Crystal record: LiTa2O5 (Cmcm)

LiTa2O5 was derived from LiV2O5 (Cmcm) by replacing V by Ta.

The geometry is from LDA (VASP, 520 eV cutoff) under symmetry constraints.

Computing times, on virtual CPUs of a shared server
Method | k-points | One run
LDA (VASP) | 9×9×3 | 3.5 min on 4 CPUs
r2SCAN (VASP) | 9×9×3 | 6.1 min on 8 CPUs
One run is the wall time to compute the 16-atom cell from scratch, at fixed geometry with those k-points, plus any analysis of its bands, orbitals and charges, which differs between methods.

A machine-learned potential finds that this structure, once disturbed, distorts and gains at least 175 meV per atom. The density of states is a broadened average over interpolated bands, and can be 20% or more from the value at the Fermi level itself.

Formation energy (eV/atom): LDA gives −2.764
Volume per atom (Å³): LDA gives 13.39
Density of states within 0.4 eV of E_F (states/eV per atom): LDA gives 0.10

It has no band gap in LDA, and the states at the Fermi level are mainly Ta d and O p. The machine-learned potential MACE-MPA-0 has no result, as it relaxes the crystal to another structure.

At 0 K, local-orbital AM05 in the program SIESTA finds no imaginary vibration at the zone centre.

data_LiTa2O5
_symmetry_space_group_name_H-M 'Cmcm'
_symmetry_Int_Tables_number 63
_cell_length_a 3.977
_cell_length_b 9.523
_cell_length_c 11.311
_cell_angle_alpha 90
_cell_angle_beta 90
_cell_angle_gamma 90
loop_
_atom_site_label
_atom_site_fract_x
_atom_site_fract_y
_atom_site_fract_z
Li1 0 0.0928 0.25
O1 0 0.0361 0.622
O2 0 0.6886 0.25
O3 0 0.25 0.0892
Ta1 0 0.2172 0.595